Relaxed structures: GeBi3SbS7

In GeBi3SbS7, every Bi atom was replaced by Sc, Ga, Y or In. Each began in the structure of GeBi3SbS7, and the atoms and the lattice relaxed within its symmetry.

GeY3SbS7 (P3m1), held on the lattice of GeBi3SbS7, relaxed in rVV10:
{"group": "P3m1", "cell": {"a": 4.032, "c": 21.732}, "sites": [["Ge", "1a", 0, 0, 0.0002], ["S", "1a", 0, 0, 0.2127], ["S", "1a", 0, 0, 0.4968], ["S", "1a", 0, 0, 0.7859], ["S", "1b", "1/3", "2/3", 0.0719], ["S", "1b", "1/3", "2/3", 0.3574], ["S", "1c", "2/3", "1/3", 0.6485], ["S", "1c", "2/3", "1/3", 0.9262], ["Sb", "1b", "1/3", "2/3", 0.5849], ["Y", "1b", "1/3", "2/3", 0.8437], ["Y", "1c", "2/3", "1/3", 0.1565], ["Y", "1c", "2/3", "1/3", 0.4153]]}
